Crystal record: TiZr2S6 (P-31m)

TiZr2S6 was modelled from HfZr2S6 (P-31m; itself made from ZrS2 by substitution) by replacing Hf by Ti.

The geometry is from r2SCAN+D3(BJ) (our DFT code, 500 eV cutoff) under symmetry constraints. Single-point runs followed with LDA (VASP). Values from the hybrid HSE06+D3(BJ) (our DFT code) and rVV10 (our DFT code) follow a separate relaxation.

Computing times, on virtual CPUs of a shared AMD EPYC server
Method | k-points | One run
r2SCAN+D3(BJ) (our DFT code) | 6×6×6 | 44 s on 1 CPU
rVV10 (our DFT code) | 6×6×6 | 25 s on 1 CPU
LDA (VASP) | 6×6×6 | not given
MS-B86bl (VASP) | 6×6×6 | not given
r2SCAN+D3(BJ)-ATM (our DFT code) | 6×6×6 | 33 s on 1 CPU
HSE06+D3(BJ) (our DFT code) | 6×6×6 | 48 s on 4 CPUs
HSE06+D3(BJ) (VASP) | 6×6×6 | not given
One run is the wall time to compute the 9-atom cell from scratch, at fixed geometry with those k-points, plus any analysis of its bands, orbitals and charges, which differs between methods. HSE06+D3(BJ) (VASP) takes its exact exchange from every second k-point along each axis.

The formation energy's elemental references include the S8 molecule. HSE06+D3(BJ) (our DFT code): In tests on layered crystals, this functional made a layer's own lattice about 1% too small, and put the layers about 3% too close.

{"space_group": "P-31m (No. 162)", "abc_angstrom": [6.215, 6.215, 5.793], "angles": [90, 90, 120], "sites": [["S", "6k", 0, 0.3198, 0.2462], ["Zr", "2c", 0.3333, 0.6667, 0], ["Ti", "1a", 0, 0, 0]]}

Zr has 6 S at 2.55 Å; Ti has 6 S at 2.45 Å.

At 0 K, r2SCAN+D3(BJ) finds no imaginary vibration at the zone centre.

Property | r2SCAN+D3(BJ) | HSE06+D3(BJ) | rVV10 | LDA
Band gap (eV) | 0.78 | 1.02 | 0.47 | 0.40
Formation energy (eV/atom) | −1.767 | −1.753 | −1.602 | n/a
Volume per atom (Å³) | 21.53 | 20.25 | 21.93 | n/a
Bulk modulus (GPa) | n/a | n/a | 40 | n/a
Harmonic-mean electron mass (m_e) | 0.698 | 0.585 | 0.688 | n/a
Harmonic-mean hole mass (m_e) | 0.69 | 0.53 | 0.63 | 0.62
Shear modulus (GPa) | n/a | n/a | 25 | n/a
Highest TO phonon at Γ (cm⁻¹) | 346 | 368 | 322 | n/a

In r2SCAN+D3(BJ) the gap is indirect; the valence edge is mainly S p; the conduction edge is mainly Ti d and Zr d. The hybrid HSE06+D3(BJ) in the program VASP disagrees on the band gap, giving 1.33 eV.